Monoclinic NaRuO3 from first principles

NaRuO3 was modelled from KRuO3 (P21/c) by replacing K by Na.

Method
PBEsol: plane-wave DFT (our DFT code), gave the structure
HSE06: hybrid DFT (VASP), at the PBEsol geometry

Computing times, on virtual CPUs of a shared AMD EPYC server
Method | k-points | One run
PBEsol (our DFT code) | 3×4×2 | 27 s on 1 CPU
r2SCAN (VASP) | 3×4×2 | not given
r2SCAN0 (VASP) | 2×2×1 | not given
HSE06 (VASP) | 2×2×1 | not given
One run is the wall time to compute the 20-atom cell from scratch, at fixed geometry with those k-points, plus any analysis of its bands, orbitals and charges, which differs between methods.

An atom moved by 1.1 Å as the cell relaxed, so its bonds may not be those that it was built with.

Structure
The crystal is monoclinic (P21/c). Its primitive cell in extended XYZ format, in Å:
20
Lattice="6.2575 0 -0.0534 0 5.5127 0 -4.722 0 10.1828" pbc="T T T"
O -3.718 1.316 9.195
O 5.254 4.197 0.934
O 2.893 4.072 6.026
O -1.357 1.44 4.104
O 1.025 2.975 3.889
O 0.511 2.537 6.24
O 2.872 0.219 1.149
O -1.336 5.294 8.981
O 1.459 0.213 4.094
O 0.076 5.3 6.035
O 2.437 2.97 0.943
O -0.902 2.543 9.186
Na -1.399 3.837 7.141
Na 2.934 1.676 2.989
Na 0.573 1.081 8.08
Na 0.962 4.432 2.049
Ru 0.207 1.379 4.817
Ru 1.329 4.134 5.312
Ru 3.69 4.135 0.221
Ru -2.154 1.378 9.909

Properties
Property | PBEsol | HSE06
Band gap (eV) | 0.02 | 0.46
Formation energy (eV/atom) | −1.177 | n/a
Volume per atom (Å³) | 17.49 | n/a
Bulk modulus (GPa) | 36 | n/a
Shear modulus (GPa) | 12 | n/a

The PBEsol gap is so narrow that the bands may be crossed or inverted. The machine-learned potential MACE-MPA-0+D3(BJ) has no result, as it relaxes the parent to another structure.

Stability
At 0 K, PBEsol finds no imaginary vibration at the zone centre.